Relaxed structures: TaMoS4

In TaMoS4, one Ta atom in 4 was replaced by Fe, Sb or Bi. All runs used one cell of 24 atoms, in which the atoms and the lattice relaxed.

TaMoS4 (R3m), relaxed in HSE06+D3(BJ):
{"group": "R3m", "cell": {"a": 3.198, "c": 35.073}, "sites": [["Mo", "3a", 0, 0, 0.5], ["S", "3a", 0, 0, 0.2885], ["S", "3a", 0, 0, 0.3785], ["S", "3a", 0, 0, 0.79], ["S", "3a", 0, 0, 0.8767], ["Ta", "3a", 0, 0, 0.0002]]}

Fe substituting for Ta in TaMoS4 (R3m), 1 in 4, relaxed in r2SCAN+D3(BJ):
{"group": "R3m", "cell": {"a": 6.424, "c": 36.434}, "sites": [["Fe", "3a", 0, 0, 0.9999], ["Mo", "3a", 0, 0, 0.4998], ["Mo", "9b", 0, 0.5, 0.5], ["S", "3a", 0, 0, 0.1246], ["S", "3a", 0, 0, 0.2091], ["S", "3a", 0, 0, 0.6233], ["S", "3a", 0, 0, 0.7097], ["S", "9b", 0.0005, 0.5002, 0.2087], ["S", "9b", 0.0152, 0.5076, 0.7081], ["S", "9b", 0.0153, 0.5077, 0.6249], ["S", "9b", 0.1667, 0.3335, 0.4577], ["Ta", "9b", 0.001, 0.5005, 0.9998]]}

Fe substituting for Ta in TaMoS4 (R3m), 1 in 4, relaxed in rVV10:
{"group": "R3m", "cell": {"a": 6.517, "c": 36.615}, "sites": [["Fe", "3a", 0, 0, 0.9999], ["Mo", "3a", 0, 0, 0.4998], ["Mo", "9b", 0, 0.5, 0.4999], ["S", "3a", 0, 0, 0.1242], ["S", "3a", 0, 0, 0.2095], ["S", "3a", 0, 0, 0.6229], ["S", "3a", 0, 0, 0.7101], ["S", "9b", 0.0005, 0.5002, 0.2091], ["S", "9b", 0.0146, 0.5073, 0.7086], ["S", "9b", 0.0146, 0.5073, 0.6245], ["S", "9b", 0.1667, 0.3334, 0.4572], ["Ta", "9b", 0.001, 0.5005, 0.9998]]}

Fe substituting for Ta in TaMoS4 (R3m), 1 in 4, relaxed in HSE06+D3(BJ):
{"group": "R3m", "cell": {"a": 6.32, "c": 35.089}, "sites": [["Fe", "3a", 0, 0, 0.9999], ["Mo", "3a", 0, 0, 0.4998], ["Mo", "9b", 0.1667, 0.3334, 0.8334], ["S", "3a", 0, 0, 0.1232], ["S", "3a", 0, 0, 0.2107], ["S", "3a", 0, 0, 0.6215], ["S", "3a", 0, 0, 0.7113], ["S", "9b", 0.0008, 0.5004, 0.2102], ["S", "9b", 0.016, 0.508, 0.7098], ["S", "9b", 0.0161, 0.508, 0.6232], ["S", "9b", 0.1669, 0.3338, 0.4563], ["Ta", "9b", 0.0016, 0.5008, 0.9997]]}

Sb substituting for Ta in TaMoS4 (R3m), 1 in 4, relaxed in r2SCAN+D3(BJ):
{"group": "R3m", "cell": {"a": 6.581, "c": 36.629}, "sites": [["Mo", "3a", 0, 0, 0.4998], ["Mo", "9b", 0.0001, 0.5001, 0.4999], ["S", "3a", 0, 0, 0.1252], ["S", "3a", 0, 0, 0.2079], ["S", "3a", 0, 0, 0.6244], ["S", "3a", 0, 0, 0.7075], ["S", "9b", 0.0003, 0.5002, 0.2079], ["S", "9b", 0.167, 0.3339, 0.4586], ["S", "9b", 0.1748, 0.3497, 0.9555], ["S", "9b", 0.1782, 0.3563, 0.0446], ["Sb", "3a", 0, 0, 0.0019], ["Ta", "9b", 0.013, 0.5065, 0.9993]]}

Sb substituting for Ta in TaMoS4 (R3m), 1 in 4, relaxed in rVV10:
{"group": "R3m", "cell": {"a": 6.69, "c": 36.719}, "sites": [["Mo", "3a", 0, 0, 0.4998], ["Mo", "9b", 0.0001, 0.5001, 0.4999], ["S", "3a", 0, 0, 0.1247], ["S", "3a", 0, 0, 0.2084], ["S", "3a", 0, 0, 0.623], ["S", "3a", 0, 0, 0.7068], ["S", "9b", 0.0004, 0.5002, 0.2084], ["S", "9b", 0.1672, 0.3344, 0.4582], ["S", "9b", 0.1738, 0.3476, 0.955], ["S", "9b", 0.1821, 0.3643, 0.0454], ["Sb", "3a", 0, 0, 0.0058], ["Ta", "9b", 0.0134, 0.5067, 0.9982]]}

Sb substituting for Ta in TaMoS4 (R3m), 1 in 4, relaxed in HSE06+D3(BJ):
{"group": "R3m", "cell": {"a": 6.465, "c": 35.334}, "sites": [["Mo", "3a", 0, 0, 0.4997], ["Mo", "9b", 0.0001, 0.5, 0.4999], ["S", "3a", 0, 0, 0.1238], ["S", "3a", 0, 0, 0.2093], ["S", "3a", 0, 0, 0.6225], ["S", "3a", 0, 0, 0.709], ["S", "9b", 0.0005, 0.5003, 0.2092], ["S", "9b", 0.1671, 0.3342, 0.4571], ["S", "9b", 0.1731, 0.3462, 0.9539], ["S", "9b", 0.1782, 0.3563, 0.0464], ["Sb", "3a", 0, 0, 0.0028], ["Ta", "9b", 0.0125, 0.5062, 0.9991]]}

Bi substituting for Ta in TaMoS4 (R3m), 1 in 4, relaxed in r2SCAN+D3(BJ):
{"group": "R3m", "cell": {"a": 6.633, "c": 36.577}, "sites": [["Bi", "3a", 0, 0, 0.9941], ["Mo", "3a", 0, 0, 0.5001], ["Mo", "9b", 0.1668, 0.3335, 0.8333], ["S", "3a", 0, 0, 0.2941], ["S", "3a", 0, 0, 0.3765], ["S", "3a", 0, 0, 0.7921], ["S", "3a", 0, 0, 0.8746], ["S", "9b", 0.001, 0.5005, 0.8745], ["S", "9b", 0.0178, 0.5089, 0.3784], ["S", "9b", 0.0392, 0.5196, 0.2879], ["S", "9b", 0.1669, 0.3337, 0.1254], ["Ta", "9b", 0.1753, 0.3506, 0.3353]]}

Bi substituting for Ta in TaMoS4 (R3m), 1 in 4, relaxed in rVV10:
{"group": "R3m", "cell": {"a": 6.735, "c": 36.652}, "sites": [["Bi", "3a", 0, 0, 0.0054], ["Mo", "3a", 0, 0, 0.4998], ["Mo", "9b", 0.0002, 0.5001, 0.4999], ["S", "3a", 0, 0, 0.1248], ["S", "3a", 0, 0, 0.2082], ["S", "3a", 0, 0, 0.6233], ["S", "3a", 0, 0, 0.7066], ["S", "9b", 0.0004, 0.5002, 0.2083], ["S", "9b", 0.1672, 0.3344, 0.4583], ["S", "9b", 0.1768, 0.3536, 0.9544], ["S", "9b", 0.1861, 0.3723, 0.046], ["Ta", "9b", 0.0159, 0.5079, 0.9982]]}

Bi substituting for Ta in TaMoS4 (R3m), 1 in 4, relaxed in HSE06+D3(BJ):
{"group": "R3m", "cell": {"a": 6.521, "c": 35.305}, "sites": [["Bi", "3a", 0, 0, 0.9906], ["Mo", "3a", 0, 0, 0.5002], ["Mo", "9b", 0.1667, 0.3335, 0.8333], ["S", "3a", 0, 0, 0.2934], ["S", "3a", 0, 0, 0.379], ["S", "3a", 0, 0, 0.7907], ["S", "3a", 0, 0, 0.8759], ["S", "9b", 0.0018, 0.5009, 0.8758], ["S", "9b", 0.0111, 0.5055, 0.38], ["S", "9b", 0.0456, 0.5228, 0.2859], ["S", "9b", 0.167, 0.334, 0.1241], ["Ta", "9b", 0.1756, 0.3512, 0.3363]]}
